Relaxed structures: TiAg

Biaxial strain was applied to TiAg in the (010) plane. Positive strain is tensile. The atoms and the rest of the lattice relaxed, so that the only stress is the imposed one.

TiAg (Pmma), spin-polarized, relaxed in HSE03:
{"group": "Pmma", "cell": {"a": 4.664, "b": 2.928, "c": 5.096}, "sites": [["Ag", "2f", 0.25, 0.5, 0.3361], ["Ti", "2e", 0.25, 0, 0.8355]]}

TiAg (Pmma), -2.4% biaxial strain in the (010) plane, spin-polarized, relaxed in r2SCAN:
{"group": "Pmma", "cell": {"a": 4.547, "b": 2.995, "c": 4.949}, "sites": [["Ag", "2f", 0.25, 0.5, 0.3297], ["Ti", "2e", 0.25, 0, 0.8263]]}

TiAg (Pmma), -2.4% biaxial strain in the (010) plane, spin-polarized, relaxed in PBEsol:
{"group": "Pmma", "cell": {"a": 4.58, "b": 2.888, "c": 4.951}, "sites": [["Ag", "2f", 0.25, 0.5, 0.3305], ["Ti", "2e", 0.25, 0, 0.8245]]}

TiAg (Pmma), -2.4% biaxial strain in the (010) plane, spin-polarized, relaxed in HSE06:
{"group": "Pmma", "cell": {"a": 4.555, "b": 2.997, "c": 4.973}, "sites": [["Ag", "2f", 0.25, 0.5, 0.33], ["Ti", "2e", 0.25, 0, 0.828]]}

TiAg (Pmma), -2.4% biaxial strain in the (010) plane, spin-polarized, relaxed in HSE03:
{"group": "Pmma", "cell": {"a": 4.553, "b": 3.002, "c": 4.972}, "sites": [["Ag", "2f", 0.25, 0.5, 0.3297], ["Ti", "2e", 0.25, 0, 0.8279]]}

TiAg (Pmma), -1.2% biaxial strain in the (010) plane, spin-polarized, relaxed in r2SCAN:
{"group": "Pmma", "cell": {"a": 4.603, "b": 2.949, "c": 5.01}, "sites": [["Ag", "2f", 0.25, 0.5, 0.3334], ["Ti", "2e", 0.25, 0, 0.8306]]}

TiAg (Pmma), -1.2% biaxial strain in the (010) plane, spin-polarized, relaxed in PBEsol:
{"group": "Pmma", "cell": {"a": 4.636, "b": 2.792, "c": 5.012}, "sites": [["Ag", "2f", 0.25, 0.5, 0.3317], ["Ti", "2e", 0.25, 0, 0.8251]]}

TiAg (Pmma), -1.2% biaxial strain in the (010) plane, spin-polarized, relaxed in HSE06:
{"group": "Pmma", "cell": {"a": 4.611, "b": 2.963, "c": 5.034}, "sites": [["Ag", "2f", 0.25, 0.5, 0.3329], ["Ti", "2e", 0.25, 0, 0.8315]]}

TiAg (Pmma), -1.2% biaxial strain in the (010) plane, spin-polarized, relaxed in HSE03:
{"group": "Pmma", "cell": {"a": 4.609, "b": 2.968, "c": 5.033}, "sites": [["Ag", "2f", 0.25, 0.5, 0.3326], ["Ti", "2e", 0.25, 0, 0.8313]]}

TiAg (Pmma), +1.2% biaxial strain in the (010) plane, spin-polarized, relaxed in r2SCAN:
{"group": "Pmma", "cell": {"a": 4.715, "b": 2.867, "c": 5.131}, "sites": [["Ag", "2f", 0.25, 0.5, 0.3395], ["Ti", "2e", 0.25, 0, 0.8385]]}

TiAg (Pmma), +1.2% biaxial strain in the (010) plane, spin-polarized, relaxed in PBEsol:
{"group": "Pmma", "cell": {"a": 4.748, "b": 2.706, "c": 5.134}, "sites": [["Ag", "2f", 0.25, 0.5, 0.3356], ["Ti", "2e", 0.25, 0, 0.8281]]}

TiAg (Pmma), +1.2% biaxial strain in the (010) plane, spin-polarized, relaxed in HSE06:
{"group": "Pmma", "cell": {"a": 4.723, "b": 2.892, "c": 5.157}, "sites": [["Ag", "2f", 0.25, 0.5, 0.3391], ["Ti", "2e", 0.25, 0, 0.8391]]}

TiAg (Pmma), +1.2% biaxial strain in the (010) plane, spin-polarized, relaxed in HSE03:
{"group": "Pmma", "cell": {"a": 4.721, "b": 2.897, "c": 5.156}, "sites": [["Ag", "2f", 0.25, 0.5, 0.3386], ["Ti", "2e", 0.25, 0, 0.8389]]}

TiAg (Pmma), +2.4% biaxial strain in the (010) plane, spin-polarized, relaxed in r2SCAN:
{"group": "Pmma", "cell": {"a": 4.771, "b": 2.844, "c": 5.192}, "sites": [["Ag", "2f", 0.25, 0.5, 0.3414], ["Ti", "2e", 0.25, 0, 0.8413]]}

TiAg (Pmma), +2.4% biaxial strain in the (010) plane, spin-polarized, relaxed in PBEsol:
{"group": "Pmma", "cell": {"a": 4.805, "b": 2.684, "c": 5.194}, "sites": [["Ag", "2f", 0.25, 0.5, 0.3373], ["Ti", "2e", 0.25, 0, 0.8297]]}

TiAg (Pmma), +2.4% biaxial strain in the (010) plane, spin-polarized, relaxed in HSE06:
{"group": "Pmma", "cell": {"a": 4.779, "b": 2.858, "c": 5.218}, "sites": [["Ag", "2f", 0.25, 0.5, 0.3417], ["Ti", "2e", 0.25, 0, 0.8436]]}

TiAg (Pmma), +2.4% biaxial strain in the (010) plane, spin-polarized, relaxed in HSE03:
{"group": "Pmma", "cell": {"a": 4.777, "b": 2.868, "c": 5.217}, "sites": [["Ag", "2f", 0.25, 0.5, 0.341], ["Ti", "2e", 0.25, 0, 0.8428]]}

TiAg (Pmma), +2.4% biaxial strain in the (010) plane, other dimensions held, spin-polarized, relaxed in r2SCAN:
{"group": "Pmma", "cell": {"a": 4.771, "b": 2.905, "c": 5.192}, "sites": [["Ag", "2f", 0.25, 0.5, 0.3393], ["Ti", "2e", 0.25, 0, 0.839]]}

TiAg (Pmma), +2.4% biaxial strain in the (010) plane, other dimensions held, spin-polarized, relaxed in PBEsol:
{"group": "Pmma", "cell": {"a": 4.805, "b": 2.739, "c": 5.194}, "sites": [["Ag", "2f", 0.25, 0.5, 0.3345], ["Ti", "2e", 0.25, 0, 0.8267]]}

TiAg (Pmma), +2.4% biaxial strain in the (010) plane, other dimensions held, spin-polarized, relaxed in HSE06:
{"group": "Pmma", "cell": {"a": 4.779, "b": 2.923, "c": 5.218}, "sites": [["Ag", "2f", 0.25, 0.5, 0.3386], ["Ti", "2e", 0.25, 0, 0.8392]]}

TiAg (Pmma), +2.4% biaxial strain in the (010) plane, other dimensions held, spin-polarized, relaxed in HSE03:
{"group": "Pmma", "cell": {"a": 4.777, "b": 2.929, "c": 5.217}, "sites": [["Ag", "2f", 0.25, 0.5, 0.3383], ["Ti", "2e", 0.25, 0, 0.8393]]}
